Relaxed structures: RuCoNi2Si8

Biaxial strain was applied to RuCoNi2Si8 in the (100) plane. Positive strain is tensile. The atoms and the rest of the lattice relaxed, so that the only stress is the imposed one.

RuCoNi2Si8 (P4mm), -1.5% biaxial strain in the (100) plane, relaxed in PBEsol (VASP):
{"group": "Pmm2", "cell": {"a": 3.742, "b": 3.853, "c": 10.861}, "sites": [["Co", "1a", 0, 0, 0.0121], ["Ni", "1a", 0, 0, 0.4878], ["Ni", "1d", 0.5, 0.5, 0.2514], ["Ru", "1d", 0.5, 0.5, 0.7477], ["Si", "1b", 0, 0.5, 0.1247], ["Si", "1b", 0, 0.5, 0.3725], ["Si", "1b", 0, 0.5, 0.6122], ["Si", "1b", 0, 0.5, 0.8911], ["Si", "1c", 0.5, 0, 0.1276], ["Si", "1c", 0.5, 0, 0.3689], ["Si", "1c", 0.5, 0, 0.6173], ["Si", "1c", 0.5, 0, 0.8867]]}

RuCoNi2Si8 (P4mm), -3% biaxial strain in the (100) plane, relaxed in PBEsol (VASP):
{"group": "Pmm2", "cell": {"a": 3.685, "b": 3.912, "c": 10.696}, "sites": [["Co", "1a", 0, 0, 0.0119], ["Ni", "1a", 0, 0, 0.4881], ["Ni", "1d", 0.5, 0.5, 0.2515], ["Ru", "1d", 0.5, 0.5, 0.7478], ["Si", "1b", 0, 0.5, 0.1237], ["Si", "1b", 0, 0.5, 0.3742], ["Si", "1b", 0, 0.5, 0.6098], ["Si", "1b", 0, 0.5, 0.8929], ["Si", "1c", 0.5, 0, 0.1292], ["Si", "1c", 0.5, 0, 0.3673], ["Si", "1c", 0.5, 0, 0.62], ["Si", "1c", 0.5, 0, 0.8836]]}

RuCoNi2Si8 (P4mm), -4.5% biaxial strain in the (100) plane, relaxed in PBEsol (VASP):
{"group": "Pmm2", "cell": {"a": 3.628, "b": 3.974, "c": 10.531}, "sites": [["Co", "1a", 0, 0, 0.0111], ["Ni", "1a", 0, 0, 0.4888], ["Ni", "1d", 0.5, 0.5, 0.2516], ["Ru", "1d", 0.5, 0.5, 0.748], ["Si", "1b", 0, 0.5, 0.1228], ["Si", "1b", 0, 0.5, 0.3758], ["Si", "1b", 0, 0.5, 0.6076], ["Si", "1b", 0, 0.5, 0.8945], ["Si", "1c", 0.5, 0, 0.1306], ["Si", "1c", 0.5, 0, 0.366], ["Si", "1c", 0.5, 0, 0.6227], ["Si", "1c", 0.5, 0, 0.8803]]}

RuCoNi2Si8 (P4mm), -4.5% biaxial strain in the (100) plane, other dimensions held, relaxed in PBEsol (VASP):
{"group": "Pmm2", "cell": {"a": 3.628, "b": 3.799, "c": 10.531}, "sites": [["Co", "1a", 0, 0, 0.0117], ["Ni", "1a", 0, 0, 0.4883], ["Ni", "1d", 0.5, 0.5, 0.2515], ["Ru", "1d", 0.5, 0.5, 0.7479], ["Si", "1b", 0, 0.5, 0.1245], ["Si", "1b", 0, 0.5, 0.3733], ["Si", "1b", 0, 0.5, 0.61], ["Si", "1b", 0, 0.5, 0.8926], ["Si", "1c", 0.5, 0, 0.129], ["Si", "1c", 0.5, 0, 0.3678], ["Si", "1c", 0.5, 0, 0.6181], ["Si", "1c", 0.5, 0, 0.8853]]}
